Relaxed structures: CdZn3O4

In CdZn3O4, every Cd atom was replaced by Mg, Hg or Pb. Each began in the structure of CdZn3O4, and the atoms and the lattice relaxed within its symmetry.

CdZn3O4 (P-4m2), relaxed in BLYP (our DFT code):
{"group": "P-4m2", "cell": {"a": 3.375, "c": 9.686}, "sites": [["Cd", "1d", 0, 0, 0.5], ["O", "2g", 0, 0.5, 0.1165], ["O", "2g", 0, 0.5, 0.6508], ["Zn", "1a", 0, 0, 0], ["Zn", "2f", 0.5, 0.5, 0.2333]]}

CdZn3O4 (P-4m2), relaxed in vdW-DF2 (VASP):
{"group": "P-4m2", "cell": {"a": 3.401, "c": 9.779}, "sites": [["Cd", "1d", 0, 0, 0.5], ["O", "2g", 0, 0.5, 0.1163], ["O", "2g", 0, 0.5, 0.6515], ["Zn", "1a", 0, 0, 0], ["Zn", "2f", 0.5, 0.5, 0.2329]]}

CdZn3O4 (P-4m2), relaxed in revTPSS (VASP):
{"group": "P-4m2", "cell": {"a": 3.306, "c": 9.507}, "sites": [["Cd", "1d", 0, 0, 0.5], ["O", "2g", 0, 0.5, 0.1158], ["O", "2g", 0, 0.5, 0.6526], ["Zn", "1a", 0, 0, 0], ["Zn", "2f", 0.5, 0.5, 0.2318]]}

MgZn3O4 (P-4m2), relaxed in BLYP (our DFT code):
{"group": "P-4m2", "cell": {"a": 3.302, "c": 9.262}, "sites": [["Mg", "1d", 0, 0, 0.5], ["O", "2g", 0, 0.5, 0.1259], ["O", "2g", 0, 0.5, 0.6211], ["Zn", "1a", 0, 0, 0], ["Zn", "2f", 0.5, 0.5, 0.2521]]}

MgZn3O4 (P-4m2), relaxed in revTPSS (VASP):
{"group": "P-4m2", "cell": {"a": 3.248, "c": 9.063}, "sites": [["Mg", "1d", 0, 0, 0.5], ["O", "2g", 0, 0.5, 0.1253], ["O", "2g", 0, 0.5, 0.6226], ["Zn", "1a", 0, 0, 0], ["Zn", "2f", 0.5, 0.5, 0.251]]}

MgZn3O4 (P-4m2), relaxed in HSE06 (our DFT code):
{"group": "P-4m2", "cell": {"a": 3.237, "c": 9.087}, "sites": [["Mg", "1d", 0, 0, 0.5], ["O", "2g", 0, 0.5, 0.1254], ["O", "2g", 0, 0.5, 0.6228], ["Zn", "1a", 0, 0, 0], ["Zn", "2f", 0.5, 0.5, 0.2509]]}

HgZn3O4 (P-4m2), relaxed in PBEsol (VASP):
{"group": "P-4m2", "cell": {"a": 3.272, "c": 9.765}, "sites": [["Hg", "1d", 0, 0, 0.5], ["O", "2g", 0, 0.5, 0.1137], ["O", "2g", 0, 0.5, 0.6609], ["Zn", "1a", 0, 0, 0], ["Zn", "2f", 0.5, 0.5, 0.228]]}

HgZn3O4 (P-4m2), relaxed in BLYP (our DFT code):
{"group": "P-4m2", "cell": {"a": 3.369, "c": 9.958}, "sites": [["Hg", "1d", 0, 0, 0.5], ["O", "2g", 0, 0.5, 0.1136], ["O", "2g", 0, 0.5, 0.6615], ["Zn", "1a", 0, 0, 0], ["Zn", "2f", 0.5, 0.5, 0.2279]]}

HgZn3O4 (P-4m2), relaxed in vdW-DF2 (VASP):
{"group": "P-4m2", "cell": {"a": 3.391, "c": 10.079}, "sites": [["Hg", "1d", 0, 0, 0.5], ["O", "2g", 0, 0.5, 0.1133], ["O", "2g", 0, 0.5, 0.6629], ["Zn", "1a", 0, 0, 0], ["Zn", "2f", 0.5, 0.5, 0.2273]]}

HgZn3O4 (P-4m2), relaxed in revTPSS (VASP):
{"group": "P-4m2", "cell": {"a": 3.278, "c": 9.843}, "sites": [["Hg", "1d", 0, 0, 0.5], ["O", "2g", 0, 0.5, 0.1135], ["O", "2g", 0, 0.5, 0.6613], ["Zn", "1a", 0, 0, 0], ["Zn", "2f", 0.5, 0.5, 0.2276]]}

HgZn3O4 (P-4m2), relaxed in HSE06 (our DFT code):
{"group": "P-4m2", "cell": {"a": 3.296, "c": 9.682}, "sites": [["Hg", "1d", 0, 0, 0.5], ["O", "2g", 0, 0.5, 0.1143], ["O", "2g", 0, 0.5, 0.6581], ["Zn", "1a", 0, 0, 0], ["Zn", "2f", 0.5, 0.5, 0.2288]]}

PbZn3O4 (P-4m2), unstable to distortion according to a learned potential, relaxed in PBEsol (VASP):
{"group": "P-4m2", "cell": {"a": 3.393, "c": 9.53}, "sites": [["O", "2g", 0, 0.5, 0.109], ["O", "2g", 0, 0.5, 0.6739], ["Pb", "1d", 0, 0, 0.5], ["Zn", "1a", 0, 0, 0], ["Zn", "2f", 0.5, 0.5, 0.2178]]}

PbZn3O4 (P-4m2), unstable to distortion according to a learned potential, relaxed in BLYP (our DFT code):
{"group": "P-4m2", "cell": {"a": 3.472, "c": 9.854}, "sites": [["O", "2g", 0, 0.5, 0.1094], ["O", "2g", 0, 0.5, 0.6723], ["Pb", "1d", 0, 0, 0.5], ["Zn", "1a", 0, 0, 0], ["Zn", "2f", 0.5, 0.5, 0.2185]]}

PbZn3O4 (P-4m2), unstable to distortion according to a learned potential, relaxed in vdW-DF2 (VASP):
{"group": "P-4m2", "cell": {"a": 3.5, "c": 9.921}, "sites": [["O", "2g", 0, 0.5, 0.1093], ["O", "2g", 0, 0.5, 0.6723], ["Pb", "1d", 0, 0, 0.5], ["Zn", "1a", 0, 0, 0], ["Zn", "2f", 0.5, 0.5, 0.2184]]}

PbZn3O4 (P-4m2), unstable to distortion according to a learned potential, relaxed in revTPSS (VASP):
{"group": "P-4m2", "cell": {"a": 3.432, "c": 9.376}, "sites": [["O", "2g", 0, 0.5, 0.1084], ["O", "2g", 0, 0.5, 0.6745], ["Pb", "1d", 0, 0, 0.5], ["Zn", "1a", 0, 0, 0], ["Zn", "2f", 0.5, 0.5, 0.2166]]}

PbZn3O4 (P-4m2), unstable to distortion according to a learned potential, relaxed in HSE06 (our DFT code):
{"group": "P-4m2", "cell": {"a": 3.401, "c": 9.585}, "sites": [["O", "2g", 0, 0.5, 0.1089], ["O", "2g", 0, 0.5, 0.6723], ["Pb", "1d", 0, 0, 0.5], ["Zn", "1a", 0, 0, 0], ["Zn", "2f", 0.5, 0.5, 0.2176]]}

MgZn3O4 (P-4m2), held on the lattice of CdZn3O4, relaxed in r2SCAN (our DFT code):
{"group": "P-4m2", "cell": {"a": 3.29, "c": 9.453}, "sites": [["Mg", "1d", 0, 0, 0.5], ["O", "2g", 0, 0.5, 0.1248], ["O", "2g", 0, 0.5, 0.6241], ["Zn", "1a", 0, 0, 0], ["Zn", "2f", 0.5, 0.5, 0.2497]]}

MgZn3O4 (P-4m2), held on the lattice of CdZn3O4, relaxed in PBEsol (VASP):
{"group": "P-4m2", "cell": {"a": 3.294, "c": 9.461}, "sites": [["Mg", "1d", 0, 0, 0.5], ["O", "2g", 0, 0.5, 0.1248], ["O", "2g", 0, 0.5, 0.6242], ["Zn", "1a", 0, 0, 0], ["Zn", "2f", 0.5, 0.5, 0.2499]]}

MgZn3O4 (P-4m2), held on the lattice of CdZn3O4, relaxed in BLYP (our DFT code):
{"group": "P-4m2", "cell": {"a": 3.375, "c": 9.687}, "sites": [["Mg", "1d", 0, 0, 0.5], ["O", "2g", 0, 0.5, 0.1257], ["O", "2g", 0, 0.5, 0.6215], ["Zn", "1a", 0, 0, 0], ["Zn", "2f", 0.5, 0.5, 0.2515]]}

MgZn3O4 (P-4m2), held on the lattice of CdZn3O4, relaxed in vdW-DF2 (VASP):
{"group": "P-4m2", "cell": {"a": 3.401, "c": 9.78}, "sites": [["Mg", "1d", 0, 0, 0.5], ["O", "2g", 0, 0.5, 0.1263], ["O", "2g", 0, 0.5, 0.6195], ["Zn", "1a", 0, 0, 0], ["Zn", "2f", 0.5, 0.5, 0.2527]]}

MgZn3O4 (P-4m2), held on the lattice of CdZn3O4, relaxed in revTPSS (VASP):
{"group": "P-4m2", "cell": {"a": 3.306, "c": 9.506}, "sites": [["Mg", "1d", 0, 0, 0.5], ["O", "2g", 0, 0.5, 0.1251], ["O", "2g", 0, 0.5, 0.6232], ["Zn", "1a", 0, 0, 0], ["Zn", "2f", 0.5, 0.5, 0.2503]]}

MgZn3O4 (P-4m2), held on the lattice of CdZn3O4, relaxed in HSE06 (our DFT code):
{"group": "P-4m2", "cell": {"a": 3.305, "c": 9.457}, "sites": [["Mg", "1d", 0, 0, 0.5], ["O", "2g", 0, 0.5, 0.1251], ["O", "2g", 0, 0.5, 0.6235], ["Zn", "1a", 0, 0, 0], ["Zn", "2f", 0.5, 0.5, 0.2503]]}
